Relaxed structures: LaO2

Films of LaO2 with (010) faces were cut to different thicknesses. Each has the bulk's composition, and bare surfaces. The in-plane lattice was held at the bulk's, and all atoms relaxed.

The (010) surface of LaO2 (Amm2), 3.7 Å film, relaxed in r2SCAN:
12
Lattice="11.5255 0 0 0 4.3046 0 0 0 14.8579" pbc="T T F"
O 7.51 0.738 5.843
O 7.51 3.567 5.843
La 5.285 0 6.228
La 9.464 2.152 6.223
O 10.506 0 6.46
O 4.3 2.152 6.469
O 4.744 0 8.398
O 10.063 2.152 8.389
La 11.048 0 8.63
La 3.701 2.152 8.635
O 1.747 0.738 9.015
O 1.747 3.567 9.015

The (010) surface of LaO2 (Amm2), 3.7 Å film, relaxed in PBEsol:
12
Lattice="11.4271 0 0 0 4.2663 0 0 0 14.8579" pbc="T T F"
O 7.445 0.732 5.851
O 7.445 3.534 5.851
La 5.238 0 6.247
La 9.386 2.133 6.211
O 10.42 0 6.453
O 4.261 2.133 6.495
O 4.706 0 8.405
O 9.974 2.133 8.363
La 10.952 0 8.611
La 3.672 2.133 8.647
O 1.732 0.732 9.007
O 1.732 3.534 9.007

The (010) surface of LaO2 (Amm2), 3.7 Å film, relaxed in HSE06:
12
Lattice="11.5502 0 0 0 4.2973 0 0 0 14.8579" pbc="T T F"
O 7.525 0.727 5.865
O 7.525 3.57 5.865
La 9.468 2.149 6.237
La 5.313 0 6.258
O 10.518 0 6.45
O 4.323 2.149 6.477
O 4.743 0 8.408
O 10.098 2.149 8.381
La 11.088 0 8.6
La 3.693 2.149 8.621
O 1.75 0.727 8.993
O 1.75 3.57 8.993

The (010) surface of LaO2 (Amm2), 5.6 Å film, relaxed in r2SCAN:
18
Lattice="11.5255 0 0 0 4.3046 0 0 0 16.7159" pbc="T T F"
O 8.487 0 5.79
O 6.393 2.152 5.908
La 8.748 2.152 6.423
La 6.005 0 6.462
O 1.746 0.739 6.89
O 1.746 3.566 6.89
La 0.03 0 8.358
O 4.465 0 8.358
O 7.479 0.741 8.358
La 3.084 2.152 8.358
O 10.363 2.152 8.358
O 7.479 3.563 8.358
O 1.746 0.739 9.825
O 1.746 3.566 9.825
La 6.005 0 10.253
La 8.748 2.152 10.293
O 6.393 2.152 10.808
O 8.487 0 10.926

The (010) surface of LaO2 (Amm2), 5.6 Å film, relaxed in PBEsol:
18
Lattice="11.4271 0 0 0 4.2663 0 0 0 16.7159" pbc="T T F"
O 8.387 0 5.813
O 6.351 2.133 5.923
La 8.672 2.133 6.445
La 5.953 0 6.477
O 1.737 0.734 6.896
O 1.737 3.533 6.896
La 0.038 0 8.358
O 4.426 0 8.358
O 7.414 0.736 8.358
La 3.063 2.133 8.358
O 10.275 2.133 8.358
O 7.414 3.531 8.358
O 1.737 0.734 9.82
O 1.737 3.533 9.82
La 5.953 0 10.239
La 8.672 2.133 10.271
O 6.351 2.133 10.793
O 8.387 0 10.903

The (010) surface of LaO2 (Amm2), 5.6 Å film, relaxed in HSE06:
18
Lattice="11.5502 0 0 0 4.2973 0 0 0 16.7159" pbc="T T F"
O 8.508 0 5.794
O 6.416 2.149 5.916
La 8.757 2.149 6.426
La 6.035 0 6.474
O 1.743 0.728 6.905
O 1.743 3.569 6.905
La 0.032 0 8.358
O 4.484 0 8.358
O 7.496 0.728 8.358
La 3.074 2.149 8.358
O 10.378 2.149 8.358
O 7.496 3.569 8.358
O 1.743 0.728 9.811
O 1.743 3.569 9.811
La 6.035 0 10.242
La 8.757 2.149 10.29
O 6.416 2.149 10.8
O 8.508 0 10.922

The (010) surface of LaO2 (Amm2), 7.4 Å film, relaxed in r2SCAN:
24
Lattice="11.5255 0 0 0 4.3046 0 0 0 18.5738" pbc="T T F"
O 9.479 0 6.389
O 5.272 2.152 6.4
La 5.94 0 6.666
La 8.828 2.152 6.767
O 1.796 0.733 6.876
O 1.796 3.572 6.876
La 3.331 2.152 8.063
O 4.465 0 8.242
La 11.457 0 8.156
O 10.364 2.152 8.295
O 7.449 0.746 8.552
O 7.449 3.558 8.552
O 1.686 0.746 10.022
O 1.686 3.558 10.022
O 10.228 0 10.332
O 4.602 2.152 10.278
La 5.694 0 10.418
La 9.093 2.152 10.511
O 7.558 0.733 11.698
O 7.558 3.572 11.698
La 3.066 2.152 11.807
La 0.178 0 11.908
O 3.716 0 12.185
O 11.035 2.152 12.174

The (010) surface of LaO2 (Amm2), 7.4 Å film, relaxed in PBEsol:
24
Lattice="11.4271 0 0 0 4.2663 0 0 0 18.5738" pbc="T T F"
O 9.428 0 6.443
O 5.207 2.133 6.424
La 5.898 0 6.679
La 8.749 2.133 6.797
O 1.778 0.728 6.891
O 1.778 3.539 6.891
La 3.304 2.133 8.063
O 4.43 0 8.244
La 11.357 0 8.172
O 10.269 2.133 8.322
O 7.382 0.74 8.55
O 7.382 3.526 8.55
O 1.669 0.74 10.024
O 1.669 3.526 10.024
O 10.144 0 10.33
O 4.555 2.133 10.252
La 5.644 0 10.401
La 9.018 2.133 10.511
O 7.492 0.728 11.683
O 7.492 3.539 11.683
La 3.036 2.133 11.777
La 0.184 0 11.894
O 3.714 0 12.131
O 10.921 2.133 12.15
